Relaxed structures: BiCoO2S

In BiCoO2S, every Bi atom was replaced by Sb or La. Each began in the structure of BiCoO2S, and the atoms and the lattice relaxed within its symmetry.

BiCoO2S (Pmm2), spin-polarized, not the ground state, unstable to distortion according to a learned potential, relaxed in rev-vdW-DF2 (VASP):
{"group": "Pmm2", "cell": {"a": 3.559, "b": 4.243, "c": 4.925}, "sites": [["Bi", "1a", 0, 0, 0.0348], ["Co", "1d", 0.5, 0.5, 0.5721], ["O", "1b", 0, 0.5, 0.7724], ["O", "1d", 0.5, 0.5, 0.2074], ["S", "1c", 0.5, 0, 0.6418]]}
